Au4Hg3 (Immm)

This crystal was derived from Au4Ag3 (Immm) by replacing Ag by Hg.

The geometry is from r2SCAN (our DFT code, 500 eV cutoff) under symmetry constraints. Values from the hybrid HSE06 (our DFT code) and PBEsol (our DFT code) follow a separate relaxation.

Computing times, on virtual CPUs of a shared AMD EPYC server
Method | k-points | One run
r2SCAN (our DFT code) | 13×13×13 | 2.7 min on 2 CPUs
r2SCAN (VASP) | 13×13×13 | not given
PBEsol (our DFT code) | 13×13×13 | 2.2 min on 2 CPUs
r2SCAN+SOC (our DFT code) | 13×13×13 | 78 s on 12 CPUs
HSEsol (our DFT code) | 11×11×11 | 83 s on 16 CPUs
HSE06 (our DFT code) | 11×11×11 | 66 s on 16 CPUs
One run is the wall time to compute the 7-atom cell from scratch, at fixed geometry with those k-points, plus any analysis of its bands, orbitals and charges, which differs between methods.

A machine-learned potential finds that this structure, once disturbed, distorts and gains at least 42 meV per atom. HSE06 tends to make a metal's bands too wide and its moments too large, so a GGA is often nearer to measurement. The density of states is a broadened average over interpolated bands, and can be 20% or more from the value at the Fermi level itself.

Property | Method and value
Formation energy (eV/atom) | r2SCAN gives 0.084, HSE06 gives 0.043, PBEsol gives 0.045
Volume per atom (Å³) | r2SCAN gives 19.31, HSE06 gives 19.17, PBEsol gives 18.54
Bulk modulus (GPa) | PBEsol gives 121
Density of states at E_F (states/eV per atom) | r2SCAN gives 0.29, HSE06 gives 0.25, PBEsol gives 0.29
Highest phonon at Γ (cm⁻¹) | PBEsol gives 119

It has no band gap in r2SCAN. It has none in HSEsol or HSE06 either. The machine-learned potential SevenNet-l3i5 has no result, as it relaxes the crystal to another structure.

At 0 K, PBEsol finds no imaginary vibration at the zone centre. In r2SCAN it is unstable against its elements.

data_Au4Hg3
_symmetry_space_group_name_H-M 'Immm'
_symmetry_Int_Tables_number 71
_cell_length_a 3.205
_cell_length_b 4.088
_cell_length_c 20.638
_cell_angle_alpha 90
_cell_angle_beta 90
_cell_angle_gamma 90
loop_
_atom_site_label
_atom_site_fract_x
_atom_site_fract_y
_atom_site_fract_z
Hg1 0 0 0
Hg2 0 0 0.1466
Au1 0 0 0.2866
Au2 0 0 0.4287